Computed properties of AgAl2Cu2 (P4/m)

This crystal was derived from RhCu4 (I4/m) by making a 1 + 1 superlattice of Cu and Al (001) planes, then replacing Rh by Ag.

Method
The geometry is from PBEsol (VASP, 500 eV cutoff) under symmetry constraints. Values from the machine-learned potential PET-MAD-S 1.6, SCAN+rVV10 (VASP) and LDA (GPAW) follow a separate relaxation.

Computing times, on virtual CPUs of a shared AMD EPYC server
Method | k-points | One run
PBEsol (VASP) | 9×5×5 | not given
LDA (GPAW) | 9×5×5 | 87 s on 2 CPUs
r2SCAN (Quantum ESPRESSO) | 9×5×5 | not given
SCAN+rVV10 (VASP) | 9×5×5 | not given
PET-MAD-S 1.6 | n/a | under 1 s on 1 CPU
One run is the wall time to compute the 10-atom cell from scratch, at fixed geometry with those k-points, plus any analysis of its bands, orbitals and charges, which differs between methods.

The cell's proportions changed by 24% as it relaxed. SCAN+rVV10 is the meta-GGA SCAN with nonlocal correlation for dispersion forces. The density of states is a broadened average over interpolated bands, and can be 20% or more from the value at the Fermi level itself.

Structure
The crystal is tetragonal (P4/m). Its primitive cell in extended XYZ format, in Å:
10
Lattice="0 0 2.9539 -6.8009 0 0 0 -6.8009 0" pbc="T T T"
Al -5.539 -4.231 0
Al -1.262 -2.57 0
Al -2.57 -5.539 0
Al -4.231 -1.262 0
Cu -2.218 -0.739 1.477
Cu -4.583 -6.062 1.477
Cu -6.062 -2.218 1.477
Cu -0.739 -4.583 1.477
Ag 0 0 0
Ag -3.4 -3.4 1.477

Properties
Formation energy (eV/atom): PBEsol gives −0.154, PET-MAD-S 1.6 gives −0.121, SCAN+rVV10 gives −0.230, LDA gives −0.166
Volume per atom (Å³): PBEsol gives 13.66, PET-MAD-S 1.6 gives 13.81, SCAN+rVV10 gives 13.41, LDA gives 13.25
Bulk modulus (GPa): PET-MAD-S 1.6 gives 111
Density of states within 0.4 eV of E_F (states/eV per atom): PBEsol gives 0.21, SCAN+rVV10 gives 0.20, LDA gives 0.20

It has no band gap in PBEsol.

Stability
At 0 K, PET-MAD-S 1.6 finds it unstable, with imaginary vibration in a supercell of 20 atoms (down to 39i cm⁻¹).